Relaxed structures from a DFT study of Br on As's site in GaAs (F-43m)

They can include metastable forms and reference structures, such as a clean host or a free molecule. Learned potentials proposed many of the starting structures, and made any amorphous part.

A periodic cell (As26BrGa27, charge +2), relaxed in r2SCAN:
54
Lattice="-8.502 0 8.502 0 8.502 8.502 -8.502 8.502 0" pbc="T T T"
Ga -2.833 5.665 2.851
Ga -0.193 3.044 3.026
Ga -5.486 8.327 3.015
As -4.25 4.241 4.248
As -7.11 7.063 4.271
As -9.932 9.894 4.268
Ga -2.831 2.847 5.669
Ga -11.336 5.683 5.665
Ga -5.646 5.664 5.667
Ga -0.014 5.666 5.669
Ga -8.487 8.516 5.694
Ga -2.83 8.475 5.667
Ga -5.67 11.328 5.704
As -7.127 4.272 7.057
As -9.921 7.097 7.08
As -4.251 7.083 7.09
As -12.735 9.892 7.068
As -7.078 9.918 7.099
As -9.911 12.744 7.089
Ga -5.477 3.041 8.307
Ga -0.174 8.335 8.324
Ga -8.498 5.707 8.502
Ga -2.83 5.664 8.485
Ga -11.309 8.515 8.513
Ga -5.665 8.499 8.503
Ga -8.499 11.332 8.502
Ga -2.868 11.331 8.501
Ga -5.679 14.145 8.513
As -9.942 4.273 9.874
As -12.732 7.064 9.891
As -7.082 7.094 9.918
Br -15.575 9.857 9.921
As -9.903 9.918 9.922
As -4.258 9.92 9.915
As -7.081 12.738 9.919
As -9.933 15.567 9.946
As -12.727 12.772 9.961
Ga -5.67 5.704 11.332
Ga -8.497 8.499 11.334
Ga -2.856 8.516 11.323
Ga -11.299 11.328 11.331
Ga -5.665 11.332 11.334
Ga -8.487 14.145 11.322
As -9.91 7.083 12.748
As -7.085 9.919 12.739
As -12.728 9.955 12.776
As -15.543 12.772 12.778
As -9.921 12.77 12.752
As -12.747 15.598 12.753
Ga -5.678 8.514 14.142
Ga -8.499 11.331 14.129
As -9.938 9.957 15.562
As -12.749 12.769 15.583
As -15.557 15.568 15.57

A periodic cell (As26BrGa27), relaxed in r2SCAN:
54
Lattice="-8.502 0 8.502 0 8.502 8.502 -8.502 8.502 0" pbc="T T T"
Ga -5.663 2.842 2.849
Ga -2.844 0.069 2.9
Ga -2.783 5.595 2.854
Ga -5.455 8.286 2.982
As -9.927 10.015 4.245
As -4.268 4.259 4.28
As -7.136 7.115 4.26
Ga -8.525 14.115 5.643
Ga -11.355 5.69 5.685
Ga -5.689 5.703 5.662
Ga -2.847 8.51 5.67
Ga -8.573 8.572 5.661
Ga -11.342 11.325 5.676
As -7.136 4.295 7.077
As -9.921 7.097 7.09
As -4.271 7.111 7.099
As -12.731 9.894 7.064
As -7.102 9.946 7.073
As -9.956 12.765 7.106
Ga -5.45 3.055 8.278
Ga -0.157 8.289 8.297
Ga -2.843 5.701 8.524
Ga -11.336 8.491 8.52
Ga -5.687 8.549 8.505
Ga -8.521 11.345 8.493
Ga -5.665 14.136 8.503
Ga -11.314 2.894 8.563
Ga -8.553 5.685 8.559
Br -15.087 9.431 9.401
As -12.673 6.979 9.92
As -7.091 7.113 9.919
As -9.923 9.918 9.922
As -4.252 9.941 9.927
As -7.091 12.74 9.923
As -9.843 4.204 10.001
As -12.762 12.798 9.971
As -9.943 15.615 9.972
Ga -16.797 11.074 11.193
Ga -8.518 8.496 11.347
Ga -11.324 11.336 11.326
Ga -8.496 14.162 11.323
Ga -5.729 5.698 11.388
As -15.664 12.744 12.705
As -9.933 7.083 12.769
As -7.091 9.916 12.754
As -12.764 9.962 12.761
As -9.93 12.774 12.759
As -12.764 15.605 12.764
Ga -14.229 11.405 14.149
Ga -5.695 8.497 14.176
Ga -8.501 11.334 14.151
As -15.588 15.493 15.528
As -9.934 9.956 15.59
As -12.744 12.736 15.585

A periodic cell (As26BrGa27), relaxed in r2SCAN:
54
Lattice="-8.502 0 8.502 0 8.502 8.502 -8.502 8.502 0" pbc="T T T"
Ga -0.315 0.446 0.418
Ga -0.355 2.283 2.272
Ga -5.633 2.853 2.795
Ga -5.293 8.288 3.024
As -4.202 4.256 4.223
As -7.057 7.104 4.217
As -9.971 9.839 4.218
Ga -8.454 2.856 5.625
Ga -5.608 5.696 5.63
Ga -8.487 8.52 5.643
Ga -11.239 11.36 5.6
As -9.884 7.067 7.036
As -12.612 9.898 6.976
As -7.067 9.928 7.047
As -7.026 4.271 7.051
As -4.202 7.106 7.068
As -9.866 12.771 7.058
Ga -5.241 3.099 8.227
Ga -8.464 5.684 8.473
Ga -2.748 5.719 8.467
Ga -11.259 8.501 8.486
Ga -5.641 8.528 8.471
Ga -8.472 11.344 8.475
As -9.927 4.259 9.817
Br -14.732 9.871 9.8
As -12.622 6.992 9.875
As -7.053 7.096 9.883
As -9.865 9.92 9.902
As -4.227 9.941 9.883
As -12.626 12.843 9.939
As -7.063 12.771 9.891
As -9.978 15.597 9.989
Ga -11.23 5.63 11.336
Ga -5.758 5.584 11.328
Ga -8.461 8.501 11.32
Ga -11.255 11.339 11.318
Ga -8.477 14.181 11.297
Ga -2.976 8.433 11.395
As -15.76 12.567 12.524
As -9.859 7.083 12.747
As -7.047 9.939 12.724
As -12.634 9.96 12.81
As -9.88 12.796 12.75
As -12.896 15.534 12.784
Ga -14.253 11.382 14.048
Ga -16.9 14.16 14.144
Ga -11.363 14.191 14.139
Ga -11.24 8.499 14.187
Ga -5.743 8.503 14.234
As -9.935 10.029 15.544
As -12.867 12.818 15.494
As -15.731 15.761 15.726
Ga -11.429 11.443 16.891
Ga -14.237 14.261 16.946

A periodic cell (As26BrGa27), relaxed in r2SCAN:
54
Lattice="-8.502 0 8.502 0 8.502 8.502 -8.502 8.502 0" pbc="T T T"
Ga -5.647 2.852 2.806
Ga -0.109 2.967 2.924
Ga -5.52 8.376 2.936
As -4.221 4.266 4.228
As -7.096 7.063 4.23
As -9.917 9.913 4.242
Ga -2.79 2.879 5.663
Ga -5.616 5.693 5.661
Ga -8.469 8.52 5.654
As -7.098 4.269 7.028
As -9.902 7.09 7.049
As -12.713 9.911 7.036
As -4.222 7.081 7.103
As -7.051 9.919 7.072
As -9.876 12.782 7.08
Ga -0.81 7.604 7.648
Ga -5.532 2.965 8.34
Ga -8.477 5.692 8.478
Ga -11.299 8.518 8.482
Ga -5.643 8.498 8.49
Ga -8.484 11.336 8.471
Ga -11.317 14.156 8.545
As -9.924 4.267 9.86
As -12.725 7.066 9.86
As -7.054 7.082 9.9
Br -15.577 9.849 9.876
As -9.884 9.918 9.903
As -4.231 9.924 9.909
As -12.75 12.709 9.944
As -7.066 12.758 9.888
As -9.935 15.584 9.979
Ga -11.292 5.695 11.337
Ga -8.465 8.499 11.31
Ga -2.838 8.49 11.33
Ga -11.307 11.301 11.333
Ga -8.516 14.148 11.293
Ga -14.147 14.165 11.314
As -9.852 7.083 12.731
As -7.047 9.923 12.723
As -15.515 12.714 12.715
As -9.897 12.735 12.73
As -12.722 15.581 12.735
As -12.686 9.886 12.774
Ga -8.497 11.316 14.128
Ga -16.918 14.163 14.146
Ga -11.314 14.152 14.142
Ga -14.129 16.989 14.118
Ga -11.229 8.479 14.226
Ga -14.125 11.303 14.151
As -15.481 15.587 15.528
As -9.848 9.979 15.61
As -12.725 12.736 15.562
Ga -14.163 14.149 16.941
Ga -11.329 11.317 16.96

A periodic cell (As63BrGa64, charge +2), relaxed in r2SCAN:
128
Lattice="-11.336 0 11.336 0 11.336 11.336 -11.336 11.336 0" pbc="T T T"
Ga -5.674 5.669 0.005
Ga -5.681 2.842 2.839
Ga -8.496 5.657 2.84
Ga -2.854 5.69 2.849
Ga -5.65 8.484 2.852
Ga -0.205 3.045 3.038
Ga -8.318 11.156 3.019
As -4.255 4.252 4.251
As -7.084 7.08 4.252
As -9.946 9.895 4.278
As -12.777 12.725 4.277
Ga -5.671 0.008 5.665
Ga -8.497 2.842 5.655
Ga -2.852 2.851 5.689
Ga -11.331 5.669 5.662
Ga -5.663 5.671 5.673
Ga -0.015 5.69 5.689
Ga -14.169 8.509 5.667
Ga -8.485 8.484 5.688
Ga -2.836 8.498 5.674
Ga -11.324 11.347 5.707
Ga -5.649 11.319 5.688
Ga -8.506 14.164 5.711
As -7.085 4.252 7.082
As -9.925 7.088 7.084
As -4.249 7.085 7.088
As -12.755 9.922 7.088
As -7.084 9.919 7.093
As -15.586 12.75 7.087
As -9.916 12.756 7.112
As -12.751 15.588 7.092
Ga -5.648 2.85 8.484
Ga -14.174 5.677 8.499
Ga -8.487 5.689 8.482
Ga -2.835 5.671 8.502
Ga -17.006 8.509 8.503
Ga -11.331 8.509 8.503
Ga -5.663 8.498 8.501
Ga -0.015 8.485 8.484
Ga -14.166 11.343 8.507
Ga -8.494 11.331 8.517
Ga -2.852 11.322 8.484
Ga -11.341 14.177 8.517
Ga -5.672 14.169 8.504
Ga -8.506 17.004 8.508
As -9.957 4.279 9.892
As -12.76 7.097 9.913
As -7.085 7.09 9.921
As -15.585 9.922 9.917
As -9.921 9.922 9.92
As -4.255 9.921 9.92
As -18.397 12.724 9.895
As -12.751 12.753 9.922
As -7.085 12.759 9.921
As -15.582 15.588 9.922
As -9.915 15.589 9.922
As -12.752 18.419 9.921
Ga -8.302 3.042 11.134
Ga -0.181 11.159 11.154
Ga -11.332 5.716 11.34
Ga -5.648 5.689 11.323
Ga -14.17 8.509 11.341
Ga -8.495 8.517 11.331
Ga -2.852 8.485 11.322
Ga -16.967 11.347 11.348
Ga -11.333 11.339 11.339
Ga -5.679 11.332 11.329
Ga -14.156 14.177 11.332
Ga -8.505 14.168 11.339
Ga -2.877 14.167 11.338
Ga -11.341 16.994 11.331
Ga -8.51 19.804 11.346
As -12.78 4.28 12.715
As -15.589 7.088 12.747
As -18.396 9.895 12.726
As -9.92 7.113 12.753
As -12.752 9.922 12.751
As -7.085 9.924 12.755
Br -21.248 12.716 12.758
As -15.562 12.756 12.756
As -9.919 12.754 12.753
As -4.275 12.758 12.751
As -18.395 15.615 12.79
As -12.751 15.589 12.757
As -7.086 15.589 12.75
As -15.585 18.424 12.762
As -9.918 18.4 12.754
As -12.776 21.233 12.782
Ga -8.509 5.714 14.164
Ga -11.342 8.517 14.177
Ga -5.67 8.51 14.166
Ga -14.157 11.331 14.177
Ga -8.504 11.34 14.168
Ga -2.872 11.348 14.159
Ga -16.964 14.164 14.166
Ga -11.333 14.169 14.167
Ga -14.165 17.004 14.167
Ga -11.327 19.804 14.162
As -12.752 7.091 15.587
As -15.58 9.919 15.588
As -9.917 9.924 15.587
As -18.395 12.787 15.614
As -12.752 12.759 15.587
As -7.086 12.754 15.586
As -21.218 15.615 15.615
As -15.584 15.597 15.592
As -9.922 15.589 15.585
As -18.416 18.432 15.592
As -12.756 18.423 15.59
As -15.59 21.259 15.589
Ga -8.506 8.51 17.002
Ga -11.344 11.332 16.992
Ga -14.168 14.169 17
Ga -17.003 17.012 17.006
As -12.753 9.921 18.417
As -15.587 12.763 18.421
As -9.922 12.757 18.396
As -18.416 15.598 18.426
As -12.76 15.6 18.414
As -21.247 18.424 18.423
As -15.588 18.432 18.42
As -18.419 21.258 18.417
Ga -8.513 11.347 19.799
Ga -11.334 14.168 19.793
As -12.777 12.79 21.23
As -15.593 15.599 21.248
As -21.226 21.233 21.231
As -18.418 18.424 21.253

A periodic cell (As63BrGa64), relaxed in r2SCAN:
128
Lattice="-11.336 0 11.336 0 11.336 11.336 -11.336 11.336 0" pbc="T T T"
Ga -0.375 0.452 0.463
Ga -0.409 2.302 2.318
Ga -8.519 5.68 2.841
Ga -2.831 5.663 2.85
Ga -5.597 8.445 2.852
Ga -8.151 11.109 3.073
As -9.928 9.926 4.249
As -4.262 4.251 4.253
As -7.079 7.083 4.254
As -12.849 12.686 4.276
Ga -8.516 2.842 5.677
Ga -2.837 2.845 5.669
Ga -11.349 5.677 5.676
Ga -5.666 5.673 5.676
Ga -8.492 8.503 5.673
Ga -2.805 8.492 5.691
Ga -11.353 11.348 5.675
Ga -5.605 11.329 5.726
As -7.08 4.252 7.085
As -9.918 7.091 7.084
As -4.248 7.091 7.093
As -12.76 9.909 7.079
As -7.084 9.927 7.093
As -15.568 12.736 7.058
As -9.931 12.76 7.077
As -12.745 15.592 7.073
Ga -16.934 14.182 8.447
Ga -8.492 5.681 8.495
Ga -11.345 8.499 8.5
Ga -5.672 8.505 8.507
Ga -14.166 11.33 8.504
Ga -8.521 11.34 8.498
Ga -2.845 11.331 8.511
Ga -11.346 14.171 8.5
Ga -5.744 14.18 8.467
Ga -14.143 17.022 8.497
Ga -8.535 17.027 8.492
As -18.317 12.735 9.832
As -9.916 4.252 9.921
As -12.757 7.074 9.911
As -7.085 7.093 9.928
As -15.583 9.908 9.916
As -9.933 9.919 9.918
As -4.271 9.929 9.929
As -12.756 12.753 9.92
As -7.114 12.757 9.922
As -15.563 15.604 9.912
As -9.938 15.6 9.918
As -12.749 18.445 9.93
Ga -8.128 3.087 11.098
Ga -11.341 5.673 11.346
Ga -5.607 5.725 11.334
Ga -14.162 8.497 11.335
Ga -8.518 8.503 11.34
Ga -2.85 8.508 11.334
Ga -11.344 11.337 11.341
Ga -5.69 11.349 11.348
Ga -14.162 14.18 11.336
Ga -8.528 14.182 11.338
Ga -11.349 17.016 11.346
Ga -5.741 17.05 11.338
Ga -16.965 11.339 11.351
As -12.827 4.273 12.695
As -15.565 7.054 12.741
As -18.325 9.824 12.742
Br -20.418 12.728 12.708
As -9.924 7.077 12.759
As -12.753 9.915 12.759
As -7.113 9.924 12.76
As -15.562 12.755 12.763
As -9.934 12.758 12.76
As -4.263 12.76 12.757
As -12.758 15.597 12.764
As -7.111 15.595 12.762
As -18.326 15.684 12.794
As -9.931 18.438 12.757
As -15.58 18.454 12.78
As -12.859 21.233 12.831
Ga -11.342 8.495 14.176
Ga -5.752 8.46 14.184
Ga -14.156 11.331 14.186
Ga -8.53 11.337 14.185
Ga -16.967 14.165 14.177
Ga -11.345 14.177 14.18
Ga -5.684 14.17 14.17
Ga -19.945 16.92 14.207
Ga -14.172 17.013 14.184
Ga -11.356 19.836 14.165
Ga -14.311 22.596 14.258
As -21.444 15.366 15.369
As -12.741 7.069 15.598
As -15.56 9.908 15.608
As -9.937 9.916 15.604
As -12.754 12.761 15.602
As -7.109 12.76 15.595
As -15.589 15.606 15.61
As -9.933 15.599 15.598
As -18.507 18.375 15.591
As -12.765 18.437 15.606
As -18.334 12.785 15.69
As -15.722 21.2 15.652
Ga -19.944 14.212 16.927
Ga -22.63 16.916 16.925
Ga -11.345 11.343 17.022
Ga -14.169 14.181 17.017
Ga -17.049 17.007 17.009
Ga -19.874 19.823 17.033
Ga -14.208 19.836 17.018
Ga -5.749 11.335 17.058
As -12.746 9.925 18.448
As -9.924 12.758 18.438
As -18.499 15.588 18.382
As -12.763 15.607 18.439
As -21.312 18.425 18.43
As -15.63 18.426 18.427
As -15.576 12.778 18.455
As -18.503 21.263 18.48
Ga -11.346 14.169 19.834
Ga -14.208 17.017 19.838
Ga -17.043 19.848 19.85
Ga -22.64 19.925 19.932
Ga -19.933 22.659 19.93
As -12.839 12.827 21.231
As -15.71 15.645 21.208
As -18.494 18.472 21.264
As -21.424 21.467 21.471
Ga -14.289 14.255 22.6
Ga -19.932 19.919 22.652

A periodic cell (As63BrGa64, charge +1, atomic moments summing to 0.5 μB), relaxed in r2SCAN:
128
Lattice="-11.336 0 11.336 0 11.336 11.336 -11.336 11.336 0" pbc="T T T"
Ga -5.671 5.669 0.002
Ga -5.678 2.842 2.842
Ga -8.498 5.659 2.84
Ga -2.849 5.68 2.84
Ga -5.656 8.485 2.842
Ga -0.164 2.98 2.997
Ga -8.328 11.146 3.009
As -4.249 4.252 4.252
As -7.085 7.084 4.252
As -9.948 9.893 4.275
As -12.785 12.736 4.278
Ga -5.67 0.005 5.668
Ga -8.496 2.842 5.659
Ga -2.851 2.838 5.685
Ga -11.336 5.668 5.666
Ga -5.668 5.665 5.67
Ga -0.008 5.681 5.683
Ga -8.495 8.484 5.683
Ga -2.837 8.497 5.669
Ga -11.338 11.347 5.695
Ga -5.656 11.325 5.682
Ga -8.517 14.169 5.693
As -7.086 4.252 7.087
As -9.927 7.088 7.086
As -4.253 7.083 7.085
As -12.759 9.92 7.087
As -7.086 9.917 7.085
As -15.591 12.753 7.083
As -9.923 12.755 7.102
As -12.756 15.589 7.081
Ga -5.654 2.838 8.486
Ga -8.497 5.68 8.488
Ga -2.838 5.666 8.5
Ga -11.339 8.505 8.502
Ga -5.668 8.497 8.501
Ga -0.011 8.484 8.487
Ga -14.175 11.341 8.499
Ga -8.5 11.331 8.508
Ga -2.85 11.325 8.488
Ga -11.347 14.178 8.508
Ga -5.674 14.171 8.502
Ga -8.509 17.005 8.499
As -9.94 4.272 9.898
As -12.759 7.089 9.915
As -7.086 7.084 9.918
As -15.587 9.92 9.914
As -9.924 9.921 9.918
As -4.252 9.917 9.917
As -18.397 12.736 9.888
As -12.756 12.752 9.917
As -7.088 12.756 9.918
As -15.592 15.589 9.918
As -9.919 15.589 9.916
As -12.757 18.421 9.916
Ga -8.341 2.98 11.175
Ga -0.172 11.15 11.167
Ga -11.334 5.694 11.339
Ga -5.655 5.681 11.33
Ga -14.172 8.505 11.335
Ga -8.498 8.51 11.328
Ga -2.85 8.484 11.328
Ga -16.979 11.347 11.334
Ga -11.338 11.339 11.335
Ga -5.678 11.33 11.329
Ga -14.165 14.178 11.326
Ga -8.506 14.17 11.336
Ga -2.863 14.169 11.344
Ga -11.347 16.994 11.326
Ga -8.513 19.806 11.339
As -12.776 4.273 12.733
As -15.588 7.088 12.747
As -9.924 7.106 12.75
As -18.399 9.893 12.724
As -12.756 9.921 12.749
As -7.088 9.922 12.753
Br -21.255 12.672 12.757
As -15.572 12.755 12.75
As -9.922 12.755 12.751
As -4.274 12.756 12.751
As -18.403 15.611 12.769
As -12.757 15.588 12.754
As -7.087 15.588 12.75
As -15.592 18.426 12.757
As -9.922 18.4 12.751
As -12.782 21.23 12.778
Ga -8.514 5.695 14.16
Ga -11.346 8.511 14.175
Ga -5.673 8.505 14.168
Ga -14.166 11.331 14.173
Ga -8.506 11.339 14.167
Ga -2.867 11.348 14.166
Ga -16.982 14.169 14.156
Ga -11.338 14.17 14.167
Ga -14.174 17.004 14.164
Ga -11.334 19.806 14.162
As -12.755 7.084 15.587
As -15.588 9.918 15.587
As -9.92 9.922 15.585
As -18.405 12.778 15.605
As -12.756 12.756 15.585
As -7.088 12.752 15.586
As -21.241 15.611 15.606
As -15.59 15.591 15.586
As -9.924 15.588 15.586
As -18.425 18.425 15.585
As -12.76 18.418 15.588
As -15.595 21.257 15.587
Ga -8.506 8.505 17.001
Ga -11.345 11.33 16.994
Ga -14.171 14.171 16.999
Ga -17.009 17.008 17
Ga -14.174 19.843 17
As -12.756 9.917 18.42
As -15.589 12.762 18.42
As -9.923 12.756 18.399
As -18.422 15.592 18.42
As -12.759 15.592 18.418
As -21.253 18.426 18.417
As -15.593 18.427 18.418
As -18.424 21.257 18.415
Ga -8.509 11.348 19.807
Ga -11.329 14.169 19.811
Ga -14.175 17.009 19.834
Ga -17.009 19.843 19.836
As -12.774 12.778 21.236
As -21.233 21.23 21.227
As -15.591 15.592 21.251
As -18.421 18.419 21.25

A periodic cell (As26BrGa27, charge +2), relaxed in HSE06:
54
Lattice="-8.502 0 8.502 0 8.502 8.502 -8.502 8.502 0" pbc="T T T"
Ga -2.833 5.665 2.851
Ga -0.193 3.044 3.026
Ga -5.486 8.327 3.015
As -4.25 4.241 4.248
As -7.11 7.063 4.271
As -9.932 9.894 4.268
Ga -2.831 2.847 5.669
Ga -11.336 5.683 5.665
Ga -5.646 5.664 5.667
Ga -0.014 5.666 5.669
Ga -8.487 8.516 5.694
Ga -2.83 8.475 5.667
Ga -5.67 11.328 5.704
As -7.127 4.272 7.057
As -9.921 7.097 7.08
As -4.251 7.083 7.09
As -12.735 9.892 7.068
As -7.078 9.918 7.099
As -9.911 12.744 7.089
Ga -5.477 3.041 8.307
Ga -0.174 8.335 8.324
Ga -8.498 5.707 8.502
Ga -2.83 5.664 8.485
Ga -11.309 8.515 8.513
Ga -5.665 8.499 8.503
Ga -8.499 11.332 8.502
Ga -2.868 11.331 8.501
Ga -5.679 14.145 8.513
As -9.942 4.273 9.874
As -12.732 7.064 9.891
As -7.082 7.094 9.918
Br -15.575 9.857 9.921
As -9.903 9.918 9.922
As -4.258 9.92 9.915
As -7.081 12.738 9.919
As -9.933 15.567 9.946
As -12.727 12.772 9.961
Ga -5.67 5.704 11.332
Ga -8.497 8.499 11.334
Ga -2.856 8.516 11.323
Ga -11.299 11.328 11.331
Ga -5.665 11.332 11.334
Ga -8.487 14.145 11.322
As -9.91 7.083 12.748
As -7.085 9.919 12.739
As -12.728 9.955 12.776
As -15.543 12.772 12.778
As -9.921 12.77 12.752
As -12.747 15.598 12.753
Ga -5.678 8.514 14.142
Ga -8.499 11.331 14.129
As -9.938 9.957 15.562
As -12.749 12.769 15.583
As -15.557 15.568 15.57

A periodic cell (As26BrGa27, charge +1, net moment 1 μB), relaxed in HSE06:
54
Lattice="-8.502 0 8.502 0 8.502 8.502 -8.502 8.502 0" pbc="T T T"
Ga -5.662 2.837 2.832
Ga -2.829 5.662 2.841
Ga -0.143 2.96 2.974
Ga -5.507 8.33 2.988
As -4.245 4.247 4.248
As -7.106 7.062 4.268
As -9.935 9.911 4.262
Ga -11.34 5.682 5.658
Ga -5.652 5.661 5.667
Ga -0.005 5.664 5.665
Ga -8.499 8.518 5.676
Ga -2.83 8.482 5.664
Ga -11.33 11.336 5.666
Ga -5.679 11.339 5.676
As -7.102 4.269 7.065
As -9.921 7.095 7.073
As -4.25 7.084 7.086
As -12.736 9.912 7.06
As -7.081 9.922 7.085
As -9.915 12.751 7.081
Ga -0.153 8.337 8.344
Ga -5.521 2.96 8.353
Ga -8.501 5.691 8.495
Ga -2.828 5.663 8.49
Ga -11.321 8.518 8.493
Ga -5.666 8.504 8.496
Ga -8.503 11.336 8.494
Ga -2.852 11.343 8.502
Ga -5.675 14.151 8.501
As -9.93 4.27 9.894
As -12.729 7.065 9.888
As -7.087 7.095 9.91
Br -15.583 9.824 9.918
As -9.914 9.922 9.913
As -4.256 9.926 9.909
As -7.082 12.743 9.913
As -12.74 12.773 9.927
As -9.937 15.571 9.94
Ga -5.673 5.691 11.323
Ga -8.502 8.505 11.328
Ga -2.851 8.52 11.327
Ga -11.32 11.34 11.317
Ga -8.494 14.149 11.322
As -9.911 7.085 12.745
As -7.088 9.926 12.74
As -9.925 12.763 12.747
As -12.755 15.598 12.744
As -12.733 9.946 12.764
As -15.571 12.773 12.759
Ga -5.671 8.52 14.146
Ga -8.495 11.343 14.143
As -9.934 9.95 15.564
As -12.752 12.761 15.575
As -15.562 15.573 15.562

A periodic cell (As26BrGa27), relaxed in HSE06:
54
Lattice="-8.502 0 8.502 0 8.502 8.502 -8.502 8.502 0" pbc="T T T"
Ga -0.316 0.458 0.434
Ga -0.353 2.293 2.283
Ga -5.638 2.848 2.794
Ga -5.291 8.293 3.022
As -4.21 4.258 4.219
As -7.056 7.11 4.21
As -9.967 9.85 4.223
Ga -8.454 2.851 5.625
Ga -2.739 2.867 5.602
Ga -5.616 5.695 5.629
Ga -8.484 8.521 5.644
As -9.888 7.071 7.037
As -12.613 9.895 6.97
As -7.06 9.934 7.042
As -9.853 12.783 7.046
As -7.028 4.267 7.053
As -4.209 7.108 7.065
Ga -5.24 3.095 8.231
Ga -8.462 5.686 8.475
Ga -2.746 5.718 8.459
Ga -11.264 8.502 8.491
Ga -5.644 8.528 8.474
Ga -8.469 11.349 8.468
As -9.922 4.262 9.824
Br -14.724 9.862 9.781
As -12.632 6.986 9.871
As -7.048 7.091 9.891
As -9.858 9.922 9.899
As -4.218 9.94 9.884
As -7.059 12.774 9.887
As -12.626 12.852 9.943
As -9.973 15.597 9.983
Ga -11.232 5.633 11.338
Ga -8.46 8.498 11.324
Ga -11.258 11.334 11.315
Ga -14.266 14.075 11.344
Ga -8.476 14.178 11.297
Ga -2.966 8.432 11.399
As -15.785 12.554 12.512
As -7.044 9.932 12.73
As -9.885 12.792 12.748
As -9.847 7.073 12.756
As -12.641 9.966 12.82
As -12.896 15.534 12.782
Ga -14.263 11.399 14.04
Ga -16.867 14.158 14.14
Ga -11.365 14.188 14.14
Ga -11.239 8.495 14.184
Ga -14.25 16.989 14.242
As -9.931 10.021 15.547
As -12.867 12.813 15.496
As -15.754 15.766 15.732
Ga -11.422 11.443 16.893
Ga -14.246 14.265 16.931

A periodic cell (As26BrGa27, charge +2), relaxed in DD-RSH-CAM:
54
Lattice="-8.502 0 8.502 0 8.502 8.502 -8.502 8.502 0" pbc="T T T"
Ga -5.661 2.836 2.837
Ga -2.83 5.663 2.84
Ga -0.179 3.029 3.014
Ga -5.5 8.345 2.999
As -4.247 4.25 4.252
As -7.114 7.07 4.262
As -9.926 9.883 4.264
Ga -2.83 2.839 5.667
Ga -11.335 5.681 5.664
Ga -5.658 5.664 5.668
Ga -0.005 5.664 5.669
Ga -8.482 8.515 5.7
Ga -2.829 8.484 5.669
Ga -5.672 11.325 5.709
As -7.135 4.267 7.066
As -9.924 7.097 7.078
As -4.247 7.079 7.086
As -12.737 9.885 7.072
As -7.079 9.919 7.108
As -9.917 12.751 7.086
Ga -5.491 3.023 8.322
Ga -0.162 8.346 8.333
Ga -8.495 5.715 8.504
Ga -2.829 5.666 8.496
Ga -11.304 8.516 8.518
Ga -5.661 8.495 8.498
Ga -8.503 11.337 8.499
Ga -2.875 11.328 8.505
Ga -5.68 14.137 8.516
As -9.933 4.267 9.865
As -12.738 7.069 9.886
As -7.082 7.103 9.918
Br -15.58 9.858 9.923
As -9.895 9.919 9.921
As -4.269 9.92 9.916
As -7.082 12.73 9.919
As -12.732 12.767 9.966
As -9.925 15.573 9.953
Ga -5.671 5.71 11.328
Ga -8.503 8.495 11.337
Ga -2.862 8.515 11.319
Ga -11.294 11.325 11.328
Ga -8.484 14.137 11.321
As -7.085 9.92 12.729
As -9.915 7.079 12.752
As -12.731 9.961 12.772
As -15.534 12.769 12.772
As -9.922 12.769 12.753
As -12.747 15.599 12.756
Ga -5.682 8.517 14.137
Ga -8.495 11.328 14.123
As -9.933 9.967 15.568
As -12.748 12.77 15.581
As -15.549 15.571 15.575

A periodic cell (As26BrGa27, charge +1, net moment 1 μB), relaxed in DD-RSH-CAM:
54
Lattice="-8.502 0 8.502 0 8.502 8.502 -8.502 8.502 0" pbc="T T T"
Ga -5.657 2.841 2.835
Ga -2.826 5.66 2.84
Ga -0.132 2.959 2.961
Ga -5.508 8.33 2.986
As -4.24 4.249 4.254
As -7.11 7.057 4.271
As -9.932 9.908 4.258
Ga -11.339 5.686 5.655
Ga -5.653 5.658 5.671
Ga -8.497 8.517 5.678
Ga -2.831 8.477 5.663
Ga -11.326 11.335 5.669
Ga -5.676 11.339 5.681
Ga -8.505 14.161 5.664
As -7.115 4.27 7.065
As -9.923 7.099 7.073
As -4.248 7.08 7.088
As -12.74 9.91 7.062
As -7.08 9.923 7.087
As -9.913 12.751 7.082
Ga -5.536 2.958 8.363
Ga -0.148 8.344 8.351
Ga -8.502 5.7 8.496
Ga -11.32 8.518 8.497
Ga -5.663 8.504 8.492
Ga -8.501 11.335 8.493
Ga -2.858 11.341 8.499
Ga -5.678 14.146 8.502
Ga -11.331 14.16 8.493
As -9.931 4.27 9.883
As -12.726 7.058 9.883
As -7.086 7.104 9.909
Br -15.58 9.827 9.921
As -9.908 9.923 9.912
As -4.261 9.927 9.909
As -7.082 12.738 9.914
As -12.744 12.771 9.935
As -9.94 15.568 9.943
Ga -5.675 5.698 11.322
Ga -8.504 8.504 11.331
Ga -2.854 8.52 11.325
Ga -11.317 11.337 11.317
Ga -8.493 14.146 11.32
As -9.909 7.081 12.747
As -7.087 9.928 12.732
As -9.927 12.765 12.745
As -12.757 15.602 12.745
As -12.731 9.949 12.769
As -15.562 12.772 12.756
Ga -5.677 8.521 14.143
Ga -8.497 11.341 14.136
As -9.937 9.954 15.561
As -12.75 12.768 15.572
As -15.56 15.569 15.56
